Relaxed structures: NiCu2Al

Hydrostatic pressure was applied to NiCu2Al. The atoms and the lattice relaxed at each pressure.

NiCu2Al (F-43m), at 1.5 GPa, relaxed in PBEsol (VASP):
{"group": "F-43m", "cell": {"a": 5.688}, "sites": [["Al", "4a", 0, 0, 0], ["Cu", "4b", 0, 0, 0.5], ["Cu", "4d", 0.25, 0.25, 0.75], ["Ni", "4c", 0.25, 0.25, 0.25]]}

NiCu2Al (F-43m), at 3 GPa, relaxed in PBEsol (VASP):
{"group": "F-43m", "cell": {"a": 5.672}, "sites": [["Al", "4a", 0, 0, 0], ["Cu", "4b", 0, 0, 0.5], ["Cu", "4d", 0.25, 0.25, 0.75], ["Ni", "4c", 0.25, 0.25, 0.25]]}

NiCu2Al (F-43m), at 6 GPa, relaxed in PBEsol (VASP):
{"group": "F-43m", "cell": {"a": 5.642}, "sites": [["Al", "4a", 0, 0, 0], ["Cu", "4b", 0, 0, 0.5], ["Cu", "4d", 0.25, 0.25, 0.75], ["Ni", "4c", 0.25, 0.25, 0.25]]}
